Relaxed structures: Hf2TiN3

One point defect at a time was put into Hf2TiN3: N vacancy (next to 3 Hf and 3 Ti); Hf-on-Ti antisite; Hf vacancy. The perfect cell has 24 atoms. Its lattice was held, and the atoms relaxed.

A neutral N vacancy (next to 3 Hf and 3 Ti) in Hf2TiN3 (P-3m1), 24-atom cell, relaxed in PBEsol (Quantum ESPRESSO):
{"group": "P3m1", "cell": {"a": 6.258, "c": 7.587}, "sites": [["Hf", "1b", "1/3", "2/3", 0.3228], ["Hf", "1c", "2/3", "1/3", 0.6771], ["Hf", "3d", 0.1653, 0.3306, 0.6732], ["Hf", "3d", 0.3321, 0.1661, 0.3254], ["N", "1a", 0, 0, 0.5022], ["N", "1c", "2/3", "1/3", 0.1564], ["N", "3d", 0.1681, 0.3361, 0.1558], ["N", "3d", 0.3335, 0.1668, 0.843], ["N", "3d", 0.5006, 0.0012, 0.4985], ["Ti", "1a", 0, 0, 0.9984], ["Ti", "3d", 0.507, 0.0141, 0.0043]]}

A neutral Hf-on-Ti antisite in Hf2TiN3 (P-3m1), 24-atom cell, relaxed in PBEsol (Quantum ESPRESSO):
{"group": "P-3m1", "cell": {"a": 6.258, "c": 7.587}, "sites": [["Hf", "1a", 0, 0, 0], ["Hf", "2d", "1/3", "2/3", 0.3253], ["Hf", "6i", 0.1679, 0.3358, 0.6721], ["N", "1b", 0, 0, 0.5], ["N", "2d", "1/3", "2/3", 0.8425], ["N", "3f", 0, 0.5, 0.5], ["N", "6i", 0.1685, 0.3369, 0.1605], ["Ti", "3e", 0, 0.5, 0]]}

A neutral Hf vacancy in Hf2TiN3 (P-3m1), 24-atom cell, relaxed in PBEsol (Quantum ESPRESSO):
{"group": "P3m1", "cell": {"a": 6.258, "c": 7.587}, "sites": [["Hf", "1c", "2/3", "1/3", 0.3141], ["Hf", "3d", 0.0002, 0.5001, 0.6771], ["Hf", "3d", 0.1635, 0.327, 0.3331], ["N", "1a", 0, 0, 0.1592], ["N", "1b", "1/3", "2/3", 0.5013], ["N", "1c", "2/3", "1/3", 0.843], ["N", "3d", 0.0042, 0.5021, 0.1583], ["N", "3d", 0.1713, 0.3426, 0.8454], ["N", "3d", 0.3478, 0.1739, 0.4932], ["Ti", "1b", "1/3", "2/3", 0.0114], ["Ti", "3d", 0.3146, 0.1573, 0.9915]]}
